Relaxed structures: InAs

In InAs, one In atom in 16 was replaced by Li, Mn or Pt. All runs used one cell of 32 atoms, in which the atoms and the lattice relaxed.

Li substituting for In in InAs (Fm-3m), 1 in 16, relaxed in r2SCAN:
32
Lattice="5.6738 -5.6731 5.6736 5.6737 -5.6736 -5.6741 5.6738 5.6737 5.6742" pbc="T T T"
As 5.661 -5.659 -2.753
In 8.52 -8.52 -0.007
In 5.676 -5.674 -0.002
As 8.514 -5.68 -0.032
As 11.349 -2.922 0.01
As 5.671 -2.837 0.004
In 8.519 -2.831 -0.008
As 2.926 -0.005 0.012
As 5.694 -5.684 2.748
In 11.346 -8.517 2.82
In 8.501 -5.671 2.839
As 11.322 -5.689 2.831
In 5.67 -2.843 2.839
As 8.503 -2.834 2.824
In 11.348 -2.826 2.82
In 2.826 0 2.82
As 5.688 0.016 2.831
In 8.52 0 2.82
As 11.341 -2.837 5.644
In 11.353 -5.673 5.668
As 14.104 -5.671 5.652
As 5.682 -2.752 5.659
In 8.503 -2.849 5.665
In 5.676 0.001 5.668
As 8.512 -0.001 5.68
In 8.502 2.843 5.661
As 8.514 -2.826 8.506
In 11.343 -2.826 8.512
As 14.176 -2.839 8.498
In 8.518 0.002 8.51
As 8.514 2.83 8.505
Li 11.346 0 11.339

Mn substituting for In in InAs (Fm-3m), 1 in 16, spin-polarized, relaxed in r2SCAN:
{"group": "Im-3m", "cell": {"a": 11.318}, "sites": [["As", "8c", 0.25, 0.25, 0.25], ["As", "12d", 0, 0.25, 0.5], ["As", "12e", 0, 0, 0.2331], ["In", "6b", 0, 0, 0.5], ["In", "24h", 0, 0.2491, 0.2491], ["Mn", "2a", 0, 0, 0]]}

Mn substituting for In in InAs (Fm-3m), 1 in 16, spin-polarized, relaxed in PBEsol:
{"group": "Im-3m", "cell": {"a": 11.265}, "sites": [["As", "8c", 0.25, 0.25, 0.25], ["As", "12d", 0, 0.25, 0.5], ["As", "12e", 0, 0, 0.2203], ["In", "6b", 0, 0, 0.5], ["In", "24h", 0, 0.2499, 0.2499], ["Mn", "2a", 0, 0, 0]]}

Mn substituting for In in InAs (Fm-3m), 1 in 16, spin-polarized, relaxed in HSE06:
{"group": "Im-3m", "cell": {"a": 11.309}, "sites": [["As", "8c", 0.25, 0.25, 0.25], ["As", "12d", 0, 0.25, 0.5], ["As", "12e", 0, 0, 0.2411], ["In", "6b", 0, 0, 0.5], ["In", "24h", 0, 0.2493, 0.2493], ["Mn", "2a", 0, 0, 0]]}

Pt substituting for In in InAs (Fm-3m), 1 in 16, relaxed in r2SCAN:
{"group": "Im-3m", "cell": {"a": 11.329}, "sites": [["As", "8c", 0.25, 0.25, 0.25], ["As", "12d", 0, 0.25, 0.5], ["As", "12e", 0, 0, 0.2249], ["In", "6b", 0, 0, 0.5], ["In", "24h", 0, 0.2492, 0.2492], ["Pt", "2a", 0, 0, 0]]}

Pt substituting for In in InAs (Fm-3m), 1 in 16, relaxed in PBEsol:
{"group": "Im-3m", "cell": {"a": 11.275}, "sites": [["As", "8c", 0.25, 0.25, 0.25], ["As", "12d", 0, 0.25, 0.5], ["As", "12e", 0, 0, 0.2236], ["In", "6b", 0, 0, 0.5], ["In", "24h", 0, 0.2497, 0.2497], ["Pt", "2a", 0, 0, 0]]}

Pt substituting for In in InAs (Fm-3m), 1 in 16, relaxed in HSE06:
{"group": "Im-3m", "cell": {"a": 11.314}, "sites": [["As", "8c", 0.25, 0.25, 0.25], ["As", "12d", 0, 0.25, 0.5], ["As", "12e", 0, 0, 0.2235], ["In", "6b", 0, 0, 0.5], ["In", "24h", 0, 0.2491, 0.2491], ["Pt", "2a", 0, 0, 0]]}
